Relaxed structures: AlTiNbO6

A uniaxial stress strained AlTiNbO6 along [110]. Positive strain is tensile. The atoms and the rest of the lattice relaxed, so that the only stress is the imposed one.

AlTiNbO6 (P42nm), +1% uniaxial strain along [110], relaxed in PBEsol (VASP):
{"group": "Cmm2", "cell": {"a": 6.476, "b": 6.537, "c": 8.811}, "sites": [["Al", "2a", 0, 0, 0.6671], ["Al", "2b", 0, 0.5, 0.1672], ["Nb", "2a", 0, 0, 0.3333], ["Nb", "2b", 0, 0.5, 0.8333], ["O", "4d", 0.1914, 0, 0.8297], ["O", "4d", 0.1954, 0, 0.5053], ["O", "4d", 0.2005, 0, 0.1661], ["O", "4e", 0, 0.3004, 0.6662], ["O", "4e", 0, 0.3043, 0.0046], ["O", "4e", 0, 0.3077, 0.3302], ["Ti", "2a", 0, 0, 0.9974], ["Ti", "2b", 0, 0.5, 0.4975]]}

AlTiNbO6 (P42nm), +2% uniaxial strain along [110], relaxed in PBEsol (VASP):
{"group": "Cmm2", "cell": {"a": 6.48, "b": 6.602, "c": 8.784}, "sites": [["Al", "2a", 0, 0, 0.6672], ["Al", "2b", 0, 0.5, 0.1673], ["Nb", "2a", 0, 0, 0.3334], ["Nb", "2b", 0, 0.5, 0.8334], ["O", "4d", 0.1911, 0, 0.8296], ["O", "4d", 0.195, 0, 0.5055], ["O", "4d", 0.2005, 0, 0.166], ["O", "4e", 0, 0.3013, 0.6663], ["O", "4e", 0, 0.3043, 0.0042], ["O", "4e", 0, 0.3073, 0.3305], ["Ti", "2a", 0, 0, 0.9971], ["Ti", "2b", 0, 0.5, 0.4973]]}

AlTiNbO6 (P42nm), +3% uniaxial strain along [110], relaxed in PBEsol (VASP):
{"group": "Cmm2", "cell": {"a": 6.485, "b": 6.667, "c": 8.759}, "sites": [["Al", "2a", 0, 0, 0.6673], ["Al", "2b", 0, 0.5, 0.1674], ["Nb", "2a", 0, 0, 0.3335], ["Nb", "2b", 0, 0.5, 0.8336], ["O", "4d", 0.1906, 0, 0.8295], ["O", "4d", 0.1947, 0, 0.5058], ["O", "4d", 0.2005, 0, 0.166], ["O", "4e", 0, 0.3024, 0.6663], ["O", "4e", 0, 0.3045, 0.0038], ["O", "4e", 0, 0.3069, 0.3309], ["Ti", "2a", 0, 0, 0.9967], ["Ti", "2b", 0, 0.5, 0.497]]}

AlTiNbO6 (P42nm), +3% uniaxial strain along [110], other dimensions held, relaxed in PBEsol (VASP):
{"group": "Cmm2", "cell": {"a": 6.472, "b": 6.667, "c": 8.84}, "sites": [["Al", "2a", 0, 0, 0.6671], ["Al", "2b", 0, 0.5, 0.1672], ["Nb", "2a", 0, 0, 0.3333], ["Nb", "2b", 0, 0.5, 0.8332], ["O", "4d", 0.1902, 0, 0.8296], ["O", "4d", 0.1943, 0, 0.5055], ["O", "4d", 0.2002, 0, 0.1663], ["O", "4e", 0, 0.3029, 0.6666], ["O", "4e", 0, 0.3048, 0.0034], ["O", "4e", 0, 0.3071, 0.3311], ["Ti", "2a", 0, 0, 0.9968], ["Ti", "2b", 0, 0.5, 0.4972]]}
